Relaxed structures: In3Al3B2N8

One point defect at a time was put into In3Al3B2N8: N vacancy (site 4 of 4); Al vacancy (site 2 of 2). The perfect cell has 32 atoms. Its lattice was held, and the atoms relaxed.

In3Al3B2N8 (Cmm2), relaxed in r2SCAN:
{"group": "Cmm2", "cell": {"a": 6.231, "b": 6.267, "c": 8.83}, "sites": [["Al", "2b", 0, 0.5, 0.9825], ["Al", "4c", 0.25, 0.25, 0.7561], ["B", "2a", 0, 0, 0.5203], ["B", "2a", 0, 0, 0.9832], ["In", "2b", 0, 0.5, 0.5153], ["In", "4c", 0.25, 0.25, 0.2438], ["N", "4d", 0.2082, 0, 0.6352], ["N", "4d", 0.2247, 0, 0.0798], ["N", "4e", 0, 0.2011, 0.4053], ["N", "4e", 0, 0.2339, 0.8792]]}

In3Al3B2N8 (Cmm2), relaxed in PBEsol:
{"group": "Cmm2", "cell": {"a": 6.232, "b": 6.258, "c": 8.805}, "sites": [["Al", "2b", 0, 0.5, 0.9834], ["Al", "4c", 0.25, 0.25, 0.7562], ["B", "2a", 0, 0, 0.5197], ["B", "2a", 0, 0, 0.983], ["In", "2b", 0, 0.5, 0.5152], ["In", "4c", 0.25, 0.25, 0.2437], ["N", "4d", 0.2071, 0, 0.6342], ["N", "4d", 0.2235, 0, 0.0795], ["N", "4e", 0, 0.2006, 0.4053], ["N", "4e", 0, 0.2317, 0.8804]]}

A neutral N vacancy (site 4 of 4) in In3Al3B2N8 (Cmm2), 32-atom cell, spin-polarized, relaxed in r2SCAN:
31
Lattice="0 6.2309 0 -6.2666 0 0 3.1333 -3.1155 8.8297" pbc="T T T"
N 0 1.253 0.609
N 0 4.828 0.623
N -3.133 4.477 0.731
N -3.133 1.637 0.754
In -4.742 4.718 2.144
In -1.525 4.718 2.144
In -4.757 1.623 2.154
In -1.51 1.623 2.154
N -4.957 0.058 3.622
N -1.31 0.058 3.622
N -4.353 3.191 3.64
N -1.913 3.191 3.64
B -3.133 3.602 4.347
In 0 3.11 4.525
B 0 0.004 4.58
In -3.133 0.355 4.771
N -3.133 -1.758 5.557
N 0 -1.3 5.583
N 0 1.274 5.6
Al -1.555 -1.602 6.633
Al 1.555 -1.602 6.633
Al -1.481 1.405 6.764
Al 1.481 1.405 6.764
N -1.653 3.032 7.655
N 1.653 3.032 7.655
N -1.427 -0.114 7.829
N 1.427 -0.114 7.829
B -3.133 3.048 8.638
Al -3.133 -0.086 8.735
B 0 -0.11 8.727
Al 0 3.065 8.668

A neutral N vacancy (site 4 of 4) in In3Al3B2N8 (Cmm2), 32-atom cell, spin-polarized, relaxed in PBEsol:
31
Lattice="0 6.2316 0 -6.2577 0 0 3.1288 -3.1158 8.8053" pbc="T T T"
N 0 1.259 0.607
N 0 4.841 0.617
N -3.129 1.642 0.749
N -3.129 4.467 0.728
In -4.748 1.616 2.145
In -1.51 1.616 2.145
In -4.738 4.713 2.137
In -1.52 4.713 2.137
N -4.953 0.053 3.613
N -1.305 0.053 3.613
N -4.35 3.177 3.63
N -1.908 3.177 3.63
B -3.129 3.588 4.336
In 0 3.116 4.517
B 0 0.005 4.563
In -3.129 0.343 4.75
N -3.129 -1.763 5.538
N 0 -1.288 5.562
N 0 1.274 5.576
Al -1.553 -1.594 6.618
Al 1.554 -1.594 6.618
Al -1.488 1.408 6.741
Al 1.488 1.408 6.741
N -1.671 3.038 7.645
N 1.671 3.038 7.645
N -1.413 -0.109 7.819
N 1.413 -0.109 7.819
B -3.129 3.055 8.598
Al 0 3.063 8.65
Al -3.129 -0.077 8.719
B 0 -0.102 8.705

A neutral Al vacancy (site 2 of 2) in In3Al3B2N8 (Cmm2), 32-atom cell, spin-polarized, relaxed in r2SCAN:
31
Lattice="0 6.2309 0 -6.2666 0 0 3.1333 -3.1155 8.8297" pbc="T T T"
N 0.008 1.45 0.736
N -3.142 1.665 0.736
N -3.135 4.486 0.695
N 0.002 4.86 0.695
In -4.7 4.673 2.139
In -1.567 4.673 2.125
In -4.7 1.558 2.166
In -1.567 1.558 2.176
N -1.373 -0.035 3.572
N 1.188 -0.013 3.565
N -4.321 3.129 3.565
N -1.76 3.15 3.572
B -0.088 -0.072 4.546
B -3.046 3.187 4.546
In -3.25 0.093 4.613
In 0.117 3.022 4.613
N -0.233 1.157 5.464
N -2.9 1.958 5.464
N -3.129 -1.757 5.594
N -0.004 -1.359 5.594
Al 1.567 -1.558 6.633
Al -1.567 -1.558 6.671
Al -1.567 1.558 6.734
N -1.514 -0.012 7.766
N -1.619 3.127 7.766
N 1.346 -0.166 7.901
N 1.787 3.281 7.901
Al -3.179 0.044 8.661
B -0.005 -0.031 8.695
B -3.128 3.147 8.695
Al 0.046 3.071 8.661

A neutral Al vacancy (site 2 of 2) in In3Al3B2N8 (Cmm2), 32-atom cell, spin-polarized, relaxed in PBEsol:
31
Lattice="0 6.2316 0 -6.2577 0 0 3.1288 -3.1158 8.8053" pbc="T T T"
N 0.012 1.44 0.73
N -3.141 1.676 0.73
N -3.134 4.479 0.689
N 0.005 4.868 0.689
In -4.693 4.674 2.136
In -1.564 4.674 2.109
In -4.693 1.558 2.166
In -1.564 1.558 2.166
N -1.36 -0.038 3.56
N 1.189 -0.015 3.562
N -4.318 3.13 3.562
N -1.769 3.154 3.56
B -0.081 -0.076 4.541
B -3.048 3.191 4.541
In -3.237 0.107 4.606
In 0.108 3.009 4.606
N -0.228 1.149 5.452
N -2.901 1.966 5.452
N -3.122 -1.758 5.565
N -0.007 -1.358 5.565
Al 1.564 -1.558 6.618
Al -1.564 -1.558 6.652
Al -1.564 1.558 6.712
N -1.495 -0.014 7.76
N -1.633 3.13 7.76
N 1.332 -0.162 7.878
N 1.797 3.277 7.878
Al -3.185 0.045 8.636
Al 0.056 3.071 8.636
B -0.021 -0.03 8.659
B -3.108 3.146 8.659
